Relaxed structures: Ti2N

Films of Ti2N with (110) faces were cut to different thicknesses. Each has the bulk's composition, and bare surfaces. The in-plane lattice was held at the bulk's, and all atoms relaxed.

The (110) surface of Ti2N (P42/mnm), 3.5 Å film, relaxed in r2SCAN:
6
Lattice="3.0226 0 0 0 6.9796 0 0 0 15.815" pbc="T T F"
Ti 0 0 6.615
N 1.511 0 7.907
Ti 1.511 2.13 7.907
N 0 3.49 7.907
Ti 1.511 4.849 7.907
Ti 0 0 9.2

The (110) surface of Ti2N (P42/mnm), 3.5 Å film, relaxed in PBEsol:
6
Lattice="3.0028 0 0 0 6.9334 0 0 0 15.815" pbc="T T F"
Ti 0 0 6.62
N 1.501 0 7.907
Ti 1.501 2.114 7.907
N 0 3.467 7.907
Ti 1.501 4.819 7.907
Ti 0 0 9.195

The (110) surface of Ti2N (P42/mnm), 6.9 Å film, relaxed in r2SCAN:
12
Lattice="3.0226 0 0 0 6.9796 0 0 0 19.2822" pbc="T T F"
Ti 0 0 6.628
N 0 3.49 7.834
N 1.511 0 7.916
Ti 1.511 2.107 7.885
Ti 1.511 4.872 7.885
Ti 0 0 9.315
Ti 0 3.49 9.968
N 0 0 11.448
Ti 1.511 1.382 11.397
N 1.511 3.49 11.366
Ti 1.511 5.597 11.397
Ti 0 3.49 12.654

The (110) surface of Ti2N (P42/mnm), 6.9 Å film, relaxed in PBEsol:
12
Lattice="3.0028 0 0 0 6.9334 0 0 0 19.2822" pbc="T T F"
Ti 0 0 6.643
N 0 3.467 7.837
N 1.501 0 7.936
Ti 1.501 2.092 7.903
Ti 1.501 4.842 7.903
Ti 0 0 9.319
Ti 0 3.467 9.963
N 1.501 3.467 11.346
N 0 0 11.445
Ti 1.501 1.375 11.379
Ti 1.501 5.559 11.379
Ti 0 3.467 12.639

The (110) surface of Ti2N (P42/mnm), 10.4 Å film, relaxed in r2SCAN:
18
Lattice="3.0226 0 0 0 6.9796 0 0 0 22.7494" pbc="T T F"
Ti 0 0 6.606
N 0 3.49 7.829
N 1.511 0 7.896
Ti 1.511 2.11 7.881
Ti 1.511 4.87 7.881
Ti 0 0 9.3
Ti 0 3.49 9.97
N 0 0 11.375
Ti 1.511 1.418 11.375
N 1.511 3.49 11.375
Ti 1.511 5.562 11.375
Ti 0 3.49 12.779
Ti 0 0 13.449
N 1.511 0 14.853
Ti 1.511 2.11 14.869
N 0 3.49 14.921
Ti 1.511 4.87 14.869
Ti 0 0 16.143

The (110) surface of Ti2N (P42/mnm), 10.4 Å film, relaxed in PBEsol:
18
Lattice="3.0028 0 0 0 6.9334 0 0 0 22.7494" pbc="T T F"
Ti 0 0 6.631
N 0 3.467 7.843
N 1.501 0 7.927
Ti 1.501 2.094 7.914
Ti 1.501 4.84 7.914
Ti 0 0 9.315
Ti 0 3.467 9.977
N 0 0 11.375
Ti 1.501 1.409 11.375
N 1.501 3.467 11.375
Ti 1.501 5.524 11.375
Ti 0 3.467 12.772
Ti 0 0 13.435
N 1.501 0 14.823
Ti 1.501 2.094 14.835
Ti 1.501 4.84 14.835
N 0 3.467 14.907
Ti 0 0 16.119

The (110) surface of Ti2N (P42/mnm), 13.9 Å film, relaxed in r2SCAN:
24
Lattice="3.0226 0 0 0 6.9796 0 0 0 26.2167" pbc="T T F"
Ti 0 0 6.596
N 0 3.49 7.816
N 1.511 0 7.884
Ti 1.511 2.111 7.871
Ti 1.511 4.869 7.871
Ti 0 0 9.293
Ti 0 3.49 9.956
N 0 0 11.365
Ti 1.511 1.414 11.367
N 1.511 3.49 11.363
Ti 1.511 5.565 11.367
Ti 0 3.49 12.77
Ti 0 0 13.446
Ti 1.511 2.075 14.849
Ti 1.511 4.904 14.849
N 1.511 0 14.854
N 0 3.49 14.851
Ti 0 0 16.261
Ti 0 3.49 16.923
Ti 1.511 1.379 18.346
N 1.511 3.49 18.333
Ti 1.511 5.6 18.346
N 0 0 18.4
Ti 0 3.49 19.621

The (110) surface of Ti2N (P42/mnm), 13.9 Å film, relaxed in PBEsol:
24
Lattice="3.0028 0 0 0 6.9334 0 0 0 26.2167" pbc="T T F"
Ti 0 0 6.631
N 0 3.467 7.841
N 1.501 0 7.926
Ti 1.501 2.094 7.914
Ti 1.501 4.839 7.914
Ti 0 0 9.319
Ti 0 3.467 9.974
N 0 0 11.377
Ti 1.501 1.406 11.381
N 1.501 3.467 11.374
Ti 1.501 5.528 11.381
Ti 0 3.467 12.773
Ti 0 0 13.444
N 1.501 0 14.843
Ti 1.501 2.061 14.836
N 0 3.467 14.84
Ti 1.501 4.872 14.836
Ti 0 0 16.243
Ti 0 3.467 16.898
Ti 1.501 1.373 18.302
N 1.501 3.467 18.29
Ti 1.501 5.561 18.302
N 0 0 18.376
Ti 0 3.467 19.585
